Relaxed structures: ThOSe

One point defect at a time was put into ThOSe: O vacancy; Se vacancy; H interstitial. The perfect cell has 24 atoms. Its lattice was held, and the atoms relaxed.

A neutral O vacancy in ThOSe (P4/nmm), 24-atom cell, relaxed in r2SCAN:
{"group": "I-4m2", "cell": {"a": 8.078, "c": 14.137}, "sites": [["O", "2a", 0, 0, 0], ["O", "4f", 0, 0.5, 0.0001], ["O", "8g", 0.2486, 0.2486, 0.5], ["Se", "8i", 0, 0.247, 0.6775], ["Se", "8i", 0, 0.2482, 0.1805], ["Th", "8i", 0, 0.2503, 0.9062], ["Th", "8i", 0, 0.2549, 0.4044]]}

A neutral O vacancy in ThOSe (P4/nmm), 24-atom cell, relaxed in PBEsol:
{"group": "I-4m2", "cell": {"a": 7.994, "c": 13.973}, "sites": [["O", "2b", 0, 0, 0.5], ["O", "4f", 0, 0.5, 0.0001], ["O", "8g", 0.2478, 0.2478, 0], ["Se", "8i", 0, 0.2465, 0.1788], ["Se", "8i", 0, 0.2479, 0.6816], ["Th", "8i", 0, 0.2503, 0.4056], ["Th", "8i", 0, 0.2556, 0.9037]]}

A neutral Se vacancy in ThOSe (P4/nmm), 24-atom cell, spin-polarized, relaxed in r2SCAN:
{"group": "I4mm", "cell": {"a": 8.078, "c": 14.137}, "sites": [["O", "8d", 0, 0.2481, 0.7505], ["O", "8d", 0, 0.2502, 0.2509], ["Se", "2a", 0, 0, 0.432], ["Se", "4b", 0, 0.5, 0.4306], ["Se", "8c", 0.2443, 0.2443, 0.0669], ["Th", "2a", 0, 0, 0.1557], ["Th", "2a", 0, 0, 0.6574], ["Th", "4b", 0, 0.5, 0.1557], ["Th", "8c", 0.2492, 0.2492, 0.3442]]}

A neutral Se vacancy in ThOSe (P4/nmm), 24-atom cell, spin-polarized, relaxed in PBEsol:
{"group": "I4mm", "cell": {"a": 7.994, "c": 13.973}, "sites": [["O", "8d", 0, 0.2467, 0.7521], ["O", "8d", 0, 0.2494, 0.2506], ["Se", "2a", 0, 0, 0.4328], ["Se", "4b", 0, 0.5, 0.4319], ["Se", "8c", 0.2449, 0.2449, 0.066], ["Th", "2a", 0, 0, 0.1544], ["Th", "2a", 0, 0, 0.6551], ["Th", "4b", 0, 0.5, 0.1548], ["Th", "8c", 0.2474, 0.2474, 0.3444]]}

A neutral H interstitial in ThOSe (P4/nmm), 24-atom cell, relaxed in r2SCAN:
{"group": "C2/m", "cell": {"a": 11.424, "b": 11.424, "c": 9.088, "beta": 128.94}, "sites": [["H", "2d", 0, 0.5, 0.5], ["O", "4g", 0, 0.1232, 0], ["O", "4g", 0, 0.3753, 0], ["O", "8j", 0.2498, 0.1244, 0.9989], ["Se", "4i", 0.1928, 0.5, 0.6397], ["Se", "4i", 0.195, 0, 0.6382], ["Se", "8j", 0.0555, 0.251, 0.3609], ["Th", "4i", 0.0312, 0.5, 0.8177], ["Th", "4i", 0.0337, 0, 0.8113], ["Th", "8j", 0.2203, 0.2511, 0.1902]]}

A neutral H interstitial in ThOSe (P4/nmm), 24-atom cell, relaxed in PBEsol:
{"group": "C2/m", "cell": {"a": 11.305, "b": 11.305, "c": 8.987, "beta": 128.97}, "sites": [["H", "2d", 0, 0.5, 0.5], ["O", "4g", 0, 0.1235, 0], ["O", "4g", 0, 0.3753, 0], ["O", "8j", 0.2499, 0.1244, 0.9994], ["Se", "4i", 0.1936, 0, 0.6359], ["Se", "4i", 0.1945, 0.5, 0.6384], ["Se", "8j", 0.0568, 0.2511, 0.3637], ["Th", "4i", 0.0307, 0.5, 0.816], ["Th", "4i", 0.0332, 0, 0.8105], ["Th", "8j", 0.2204, 0.2511, 0.1905]]}
